Relaxed structures: BaFeO3

A uniaxial stress strained BaFeO3 along [111]. Positive strain is tensile. The atoms and the rest of the lattice relaxed, so that the only stress is the imposed one.

BaFeO3 (Pm-3m), spin-polarized, relaxed in optPBE-vdW (VASP):
{"group": "Pm-3m", "cell": {"a": 3.959}, "sites": [["Ba", "1a", 0, 0, 0], ["Fe", "1b", 0.5, 0.5, 0.5], ["O", "3c", 0, 0.5, 0.5]]}

BaFeO3 (Pm-3m), -2.4% uniaxial strain along [111], spin-polarized, relaxed in r2SCAN (VASP):
{"group": "R-3m", "cell": {"a": 5.602, "c": 6.662}, "sites": [["Ba", "3a", 0, 0, 0], ["Fe", "3b", 0, 0, 0.5], ["O", "9e", 0, 0.5, 0]]}

BaFeO3 (Pm-3m), -2.4% uniaxial strain along [111], spin-polarized, relaxed in PBEsol (GPAW):
{"group": "R-3m", "cell": {"a": 5.555, "c": 6.604}, "sites": [["Ba", "3a", 0, 0, 0], ["Fe", "3b", 0, 0, 0.5], ["O", "9e", 0, 0.5, 0]]}

BaFeO3 (Pm-3m), -2.4% uniaxial strain along [111], spin-polarized, relaxed in optPBE-vdW (VASP):
{"group": "R-3m", "cell": {"a": 5.627, "c": 6.693}, "sites": [["Ba", "3a", 0, 0, 0], ["Fe", "3b", 0, 0, 0.5], ["O", "9e", 0, 0.5, 0]]}

BaFeO3 (Pm-3m), -1.2% uniaxial strain along [111], spin-polarized, relaxed in r2SCAN (VASP):
{"group": "R-3m", "cell": {"a": 5.587, "c": 6.744}, "sites": [["Ba", "3a", 0, 0, 0], ["Fe", "3b", 0, 0, 0.5], ["O", "9e", 0, 0.5, 0]]}

BaFeO3 (Pm-3m), -1.2% uniaxial strain along [111], spin-polarized, relaxed in PBEsol (GPAW):
{"group": "R-3m", "cell": {"a": 5.539, "c": 6.686}, "sites": [["Ba", "3a", 0, 0, 0], ["Fe", "3b", 0, 0, 0.5], ["O", "9e", 0, 0.5, 0]]}

BaFeO3 (Pm-3m), -1.2% uniaxial strain along [111], spin-polarized, relaxed in optPBE-vdW (VASP):
{"group": "R-3m", "cell": {"a": 5.613, "c": 6.775}, "sites": [["Ba", "3a", 0, 0, 0], ["Fe", "3b", 0, 0, 0.5], ["O", "9e", 0, 0.5, 0]]}

BaFeO3 (Pm-3m), +1.2% uniaxial strain along [111], spin-polarized, relaxed in r2SCAN (VASP):
{"group": "R-3m", "cell": {"a": 5.561, "c": 6.908}, "sites": [["Ba", "3a", 0, 0, 0], ["Fe", "3b", 0, 0, 0.5], ["O", "9e", 0, 0.5, 0]]}

BaFeO3 (Pm-3m), +1.2% uniaxial strain along [111], spin-polarized, relaxed in PBEsol (GPAW):
{"group": "R-3m", "cell": {"a": 5.512, "c": 6.848}, "sites": [["Ba", "3a", 0, 0, 0], ["Fe", "3b", 0, 0, 0.5], ["O", "9e", 0, 0.5, 0]]}

BaFeO3 (Pm-3m), +1.2% uniaxial strain along [111], spin-polarized, relaxed in optPBE-vdW (VASP):
{"group": "R-3m", "cell": {"a": 5.586, "c": 6.94}, "sites": [["Ba", "3a", 0, 0, 0], ["Fe", "3b", 0, 0, 0.5], ["O", "9e", 0, 0.5, 0]]}

BaFeO3 (Pm-3m), +2.4% uniaxial strain along [111], spin-polarized, relaxed in r2SCAN (VASP):
{"group": "R-3m", "cell": {"a": 5.548, "c": 6.99}, "sites": [["Ba", "3a", 0, 0, 0], ["Fe", "3b", 0, 0, 0.5], ["O", "9e", 0, 0.5, 0]]}

BaFeO3 (Pm-3m), +2.4% uniaxial strain along [111], spin-polarized, relaxed in PBEsol (GPAW):
{"group": "R-3m", "cell": {"a": 5.499, "c": 6.929}, "sites": [["Ba", "3a", 0, 0, 0], ["Fe", "3b", 0, 0, 0.5], ["O", "9e", 0, 0.5, 0]]}

BaFeO3 (Pm-3m), +2.4% uniaxial strain along [111], spin-polarized, relaxed in optPBE-vdW (VASP):
{"group": "R-3m", "cell": {"a": 5.575, "c": 7.022}, "sites": [["Ba", "3a", 0, 0, 0], ["Fe", "3b", 0, 0, 0.5], ["O", "9e", 0, 0.5, 0]]}

BaFeO3 (Pm-3m), +2.4% uniaxial strain along [111], other dimensions held, spin-polarized, relaxed in r2SCAN (VASP):
{"group": "R-3m", "cell": {"a": 5.573, "c": 6.99}, "sites": [["Ba", "3a", 0, 0, 0], ["Fe", "3b", 0, 0, 0.5], ["O", "9e", 0, 0.5, 0]]}

BaFeO3 (Pm-3m), +2.4% uniaxial strain along [111], other dimensions held, spin-polarized, relaxed in PBEsol (GPAW):
{"group": "R-3m", "cell": {"a": 5.525, "c": 6.929}, "sites": [["Ba", "3a", 0, 0, 0], ["Fe", "3b", 0, 0, 0.5], ["O", "9e", 0, 0.5, 0]]}

BaFeO3 (Pm-3m), +2.4% uniaxial strain along [111], other dimensions held, spin-polarized, relaxed in optPBE-vdW (VASP):
{"group": "R-3m", "cell": {"a": 5.599, "c": 7.022}, "sites": [["Ba", "3a", 0, 0, 0], ["Fe", "3b", 0, 0, 0.5], ["O", "9e", 0, 0.5, 0]]}
